Relaxed structures: HfZrN2

The Zr and Hf atoms of HfZrN2 were arranged in different patterns on the sites that they share. All patterns used one cell of 16 atoms with 8 of these sites, and the atoms and the lattice relaxed.

HfZrN2 (P3m1), relaxed in PBE (VASP):
{"group": "P3m1", "cell": {"a": 3.171, "c": 21.877}, "sites": [["Hf", "1b", "1/3", "2/3", 0.5631], ["Hf", "1c", "2/3", "1/3", 0.1873], ["Hf", "1c", "2/3", "1/3", 0.6873], ["Hf", "1c", "2/3", "1/3", 0.9373], ["N", "1a", 0, 0, 0.1257], ["N", "1a", 0, 0, 0.2486], ["N", "1a", 0, 0, 0.3753], ["N", "1a", 0, 0, 0.502], ["N", "1a", 0, 0, 0.6253], ["N", "1a", 0, 0, 0.7486], ["N", "1a", 0, 0, 0.8757], ["N", "1a", 0, 0, 0.9986], ["Zr", "1b", "1/3", "2/3", 0.0623], ["Zr", "1b", "1/3", "2/3", 0.3123], ["Zr", "1b", "1/3", "2/3", 0.8123], ["Zr", "1c", "2/3", "1/3", 0.4381]]}

HfZrN2 (P-3m1), P-3m1 order with 38% unlike pairs, relaxed in PBE (VASP):
{"group": "P-3m1", "cell": {"a": 3.171, "c": 21.877}, "sites": [["Hf", "2d", "1/3", "2/3", 0.1879], ["Hf", "2d", "1/3", "2/3", 0.4379], ["N", "1a", 0, 0, 0], ["N", "1b", 0, 0, 0.5], ["N", "2c", 0, 0, 0.1267], ["N", "2c", 0, 0, 0.2496], ["N", "2c", 0, 0, 0.3767], ["Zr", "2d", "1/3", "2/3", 0.6871], ["Zr", "2d", "1/3", "2/3", 0.9371]]}

HfZrN2 (P-3m1), P-3m1 order with 25% unlike pairs, relaxed in PBE (VASP):
{"group": "P-3m1", "cell": {"a": 3.171, "c": 10.939}, "sites": [["Hf", "2d", "1/3", "2/3", 0.1243], ["N", "1a", 0, 0, 0], ["N", "1b", 0, 0, 0.5], ["N", "2c", 0, 0, 0.2466], ["Zr", "2d", "1/3", "2/3", 0.6258]]}

HfZrN2 (P-6m2), relaxed in PBE (VASP):
{"group": "P-6m2", "cell": {"a": 3.171, "c": 21.879}, "sites": [["Hf", "1c", "1/3", "2/3", 0], ["Hf", "1d", "1/3", "2/3", 0.5], ["Hf", "2g", 0, 0, 0.3758], ["N", "2i", "2/3", "1/3", 0.0614], ["N", "2i", "2/3", "1/3", 0.1881], ["N", "2i", "2/3", "1/3", 0.3148], ["N", "2i", "2/3", "1/3", 0.4381], ["Zr", "2g", 0, 0, 0.125], ["Zr", "2h", "1/3", "2/3", 0.2508]]}
